Relaxed structures: GeSi2C3

Biaxial strain was applied to GeSi2C3 in the (11-20) plane. Positive strain is tensile. Indices refer to the conventional cell of the ordered crystal (P63mc). The atoms and the rest of the lattice relaxed, so that the only stress is the imposed one.

GeSi2C3 (P63mc), -0.8% biaxial strain in the (11-20) plane, relaxed in PBE (VASP):
{"group": "Cmc2_1", "cell": {"a": 3.157, "b": 5.409, "c": 15.327}, "sites": [["C", "4a", 0, 0.0026, 0.6298], ["C", "4a", 0, 0.3325, 0.2923], ["C", "4a", 0, 0.3325, 0.9541], ["Ge", "4a", 0, 0.002, 0.4997], ["Si", "4a", 0, 0.3317, 0.169], ["Si", "4a", 0, 0.3333, 0.832]]}

GeSi2C3 (P63mc), -1.6% biaxial strain in the (11-20) plane, relaxed in PBE (VASP):
{"group": "Cmc2_1", "cell": {"a": 3.167, "b": 5.365, "c": 15.203}, "sites": [["C", "4a", 0, 0.0055, 0.6299], ["C", "4a", 0, 0.3316, 0.9543], ["C", "4a", 0, 0.3316, 0.2924], ["Ge", "4a", 0, 0.0043, 0.4996], ["Si", "4a", 0, 0.3298, 0.1688], ["Si", "4a", 0, 0.3332, 0.8319]]}

GeSi2C3 (P63mc), -2.4% biaxial strain in the (11-20) plane, relaxed in PBE (VASP):
{"group": "Cmc2_1", "cell": {"a": 3.178, "b": 5.322, "c": 15.08}, "sites": [["C", "4a", 0, 0.0089, 0.63], ["C", "4a", 0, 0.3303, 0.9544], ["C", "4a", 0, 0.3306, 0.2925], ["Ge", "4a", 0, 0.0069, 0.4996], ["Si", "4a", 0, 0.3276, 0.1687], ["Si", "4a", 0, 0.3331, 0.8317]]}

GeSi2C3 (P63mc), -2.4% biaxial strain in the (11-20) plane, other dimensions held, relaxed in PBE (VASP):
{"group": "Cmc2_1", "cell": {"a": 3.148, "b": 5.322, "c": 15.08}, "sites": [["C", "4a", 0, 0.0064, 0.6299], ["C", "4a", 0, 0.3313, 0.9543], ["C", "4a", 0, 0.3313, 0.2924], ["Ge", "4a", 0, 0.0049, 0.4997], ["Si", "4a", 0, 0.3293, 0.1688], ["Si", "4a", 0, 0.3331, 0.8318]]}
